Relaxed structures: Cu2CdSiSTe3

In Cu2CdSiSTe3, a fraction x of the Te atoms was replaced by Se. Every composition used one cell of 8 atoms with 3 of these sites, and the atoms and the lattice relaxed.

Cu2CdSiSTe3 (Cm), relaxed in LDA (CP2K):
{"group": "Cm", "cell": {"a": 8.306, "b": 8.351, "c": 6.945, "beta": 125.34}, "sites": [["Cd", "2a", 0.0267, 0.5, 0.537], ["Cu", "4b", 0.0016, 0.2233, 0.997], ["S", "2a", 0.4081, 0.5, 0.7791], ["Si", "2a", 0.4941, 0.5, 0.5369], ["Te", "2a", 0.3694, 0, 0.8034], ["Te", "4b", 0.3724, 0.2687, 0.2513]]}

Cu2CdSiSTe2Se (Cm), relaxed in PBEsol (our DFT code):
{"group": "Cm", "cell": {"a": 8.206, "b": 8.28, "c": 6.874, "beta": 126.12}, "sites": [["Cd", "2a", 0.0248, 0.5, 0.5507], ["Cu", "4b", 0.4924, 0.264, 0.9855], ["S", "2a", 0.4157, 0.5, 0.7827], ["Se", "2a", 0.3634, 0, 0.7975], ["Si", "2a", 0.0106, 0, 0.5449], ["Te", "4b", 0.3735, 0.268, 0.2532]]}

Cu2CdSiSTe2Se (Cm), relaxed in r2SCAN (our DFT code):
{"group": "Cm", "cell": {"a": 8.286, "b": 8.369, "c": 6.922, "beta": 126.25}, "sites": [["Cd", "2a", 0.0245, 0.5, 0.5496], ["Cu", "4b", 0.4925, 0.2642, 0.9868], ["S", "2a", 0.417, 0.5, 0.7796], ["Se", "2a", 0.3598, 0, 0.7935], ["Si", "2a", 0.0114, 0, 0.5454], ["Te", "4b", 0.3743, 0.2695, 0.2558]]}

Cu2CdSiSTe2Se (Cm), relaxed in LDA (CP2K):
{"group": "Cm", "cell": {"a": 8.154, "b": 8.226, "c": 6.85, "beta": 125.97}, "sites": [["Cd", "2a", 0.0234, 0.5, 0.5505], ["Cu", "4b", 0.492, 0.2637, 0.9842], ["S", "2a", 0.4164, 0.5, 0.7832], ["Se", "2a", 0.3638, 0, 0.7978], ["Si", "2a", 0.0108, 0, 0.5456], ["Te", "4b", 0.3739, 0.2682, 0.2539]]}

Cu2CdSiSTeSe2 (Cm), relaxed in PBEsol (our DFT code):
{"group": "Cm", "cell": {"a": 8.095, "b": 8.077, "c": 6.697, "beta": 125.59}, "sites": [["Cd", "2a", 0.0167, 0.5, 0.5169], ["Cu", "4b", 0.0123, 0.2226, 0.0191], ["S", "2a", 0.4038, 0.5, 0.7724], ["Se", "4b", 0.3717, 0.2753, 0.2527], ["Si", "2a", 0.4879, 0.5, 0.5179], ["Te", "2a", 0.3698, 0, 0.8024]]}

Cu2CdSiSTeSe2 (Cm), relaxed in r2SCAN (our DFT code):
{"group": "Cm", "cell": {"a": 8.169, "b": 8.145, "c": 6.749, "beta": 125.65}, "sites": [["Cd", "2a", 0.0177, 0.5, 0.5165], ["Cu", "4b", 0.0108, 0.2234, 0.0188], ["S", "2a", 0.4052, 0.5, 0.7695], ["Se", "4b", 0.3726, 0.2773, 0.2566], ["Si", "2a", 0.4887, 0.5, 0.5181], ["Te", "2a", 0.3677, 0, 0.7985]]}

Cu2CdSiSSe3 (Cm), relaxed in LDA (CP2K):
{"group": "Cm", "cell": {"a": 7.873, "b": 7.891, "c": 6.585, "beta": 126.08}, "sites": [["Cd", "2a", 0.0123, 0.5, 0.5275], ["Cu", "4b", 0.0036, 0.2359, 0.0078], ["S", "2a", 0.4123, 0.5, 0.7786], ["Se", "2a", 0.3637, 0, 0.7941], ["Se", "4b", 0.374, 0.2747, 0.2552], ["Si", "2a", 0.0027, 0, 0.5271]]}
